Crystal record: Zr2TaIn (P4/mmm)

The starting structure is a calculated one from the Alexandria database (agm003180605).

We optimised the atoms and lattice with plane-wave PBEsol in our DFT code, keeping the symmetry. For comparison we relaxed it with the hybrid HSE06 (our DFT code).

Computing times, on virtual CPUs of a shared AMD EPYC server
Method | k-points | One run
PBEsol (our DFT code) | 10×10×5 | 22 s on 1 CPU
r2SCAN (our DFT code) | 10×10×5 | 38 s on 1 CPU
MS-PBEl (VASP) | 10×10×5 | not given
HSE06 (our DFT code) | 8×8×4 | 43 s on 2 CPUs
One run is the wall time to compute the 4-atom cell from scratch, at fixed geometry with those k-points, plus any analysis of its bands, orbitals and charges, which differs between methods.

The plasma energy is the unscreened one, from the bands' slopes on the Fermi surface, which was sampled on a fine grid of its own, and not on the k-mesh. It is not the plasmon's energy, which is shifted by transitions between bands. Among metals that have been measured, Drude fits to optical data mostly come within 10% of such values for simple and noble metals. They are up to about 40% lower for transition metals and their compounds, and lower still for strongly correlated ones. The mean over directions is a root mean square, and can be far from the value in any one direction: here the values in the basal plane and along c differ by a factor of up to 1.7. Spin-orbit coupling can matter with Ta: in tests on metals with 5d elements, it lowered the plasma energy by 5% typically and 17% at most. The resistivity is only the part that phonons cause in a perfect, ordered crystal, by the Boltzmann equation with harmonic phonons and no thermal expansion. In tests, half of 74 compounds measured 1.1 to 2 times r2SCAN's value, or 1.2 to 2.1 times PBEsol's, in part from their defects. A quarter measured more, carbides often several times as much, and a few about a third less than was computed. Spin-orbit coupling is left out, and can matter with Ta: in tests with Ta, W, Re, Ir and Pt, leaving it out put the resistivity 4 to 36% low. With a mean free path under about 3 nm a real metal's resistivity begins to saturate. That is left out, and may be why PBEsol puts titanium's and vanadium's about 25% high. The mean over directions is the inverse of the mean conductivity, and is near a polycrystal's value. HSE06 tends to make a metal's bands too wide and its moments too large, so a GGA is often nearer to measurement.

The crystal is tetragonal (P4/mmm). Its primitive cell in extended XYZ format, in Å:
4
Lattice="3.5095 0 0 0 3.5095 0 0 0 6.6901" pbc="T T T"
Zr 0 0 1.572
Zr 0 0 5.118
In 1.755 1.755 3.345
Ta 1.755 1.755 0

Property | Method and value
Formation energy (eV/atom) | PBEsol gives −0.160, HSE06 gives −0.167
Volume per atom (Å³) | PBEsol gives 20.60, HSE06 gives 21.35
Resistivity from phonons at 300 K (mean over directions), in μΩ cm | PBEsol gives 49.6
Drude plasma energy (mean over directions), in eV | PBEsol gives 4.35

It has no band gap in PBEsol, and the states at the Fermi level are mainly Zr d and Ta d. It has none in HSE06 either.

At 0 K, PBEsol finds no imaginary vibration in a supercell of 128 atoms, though r2SCAN in our DFT code finds an imaginary vibration in a supercell of 128 atoms, which may only come from too few k-points.